Computed properties of Mo3NbCN2 (Imm2)

This crystal was derived from Hf3NbCN2 (Imm2; itself made from Hf4N3 by substitution) by replacing Hf by Mo.

r2SCAN: meta-GGA DFT (VASP), gave the structure
PBEsol: plane-wave DFT (GPAW), relaxed for itself
PET-OMat-S: machine-learned potential, relaxed for itself

Computing times, on virtual CPUs of a shared Intel Xeon server
Method | k-points | One run
r2SCAN (VASP) | 11×11×11 | not given
r2SCAN (GPAW) | 11×11×11 | 13 min on 8 CPUs
PBEsol (GPAW) | 11×11×11 | 3.5 min on 8 CPUs
MS-B86bl (VASP) | 11×11×11 | not given
PET-OMat-S | n/a | under 1 s on 1 CPU
One run is the wall time to compute the 7-atom cell from scratch, at fixed geometry with those k-points, plus any analysis of its bands, orbitals and charges, which differs between methods.

The formation energy's elemental references include diamond-cubic C. The density of states is a broadened average over interpolated bands, and can be 20% or more from the value at the Fermi level itself.

Property | r2SCAN | PBEsol | PET-OMat-S
Formation energy (eV/atom) | −0.455 | −0.502 | −0.372
Volume per atom (Å³) | 11.36 | 11.07 | 11.44
Bulk modulus (GPa) | n/a | n/a | 300
Density of states at E_F (states/eV per atom) | 0.48 | 0.50 | n/a

It has no band gap in r2SCAN, and the states at the Fermi level are mainly Mo d.

At 0 K, PET-OMat-S finds it unstable, with imaginary vibration in a supercell of 56 atoms (down to 52i cm⁻¹).

The crystal is orthorhombic (Imm2). Its primitive cell in POSCAR format:
Mo3NbCN2
1.0
4.3145 -2.1534 -2.1393
4.3145 2.1534 2.1393
-4.3145 -2.1534 2.1393
C N Nb Mo
1 2 1 3
Direct
0.7363 0.2363 0.5
0.2377 0.7377 0.5
0.5109 0.5109 0
0.2609 0.2609 0
0.9867 0.4867 0.5
0.4914 0.9914 0.5
0.7761 0.7761 0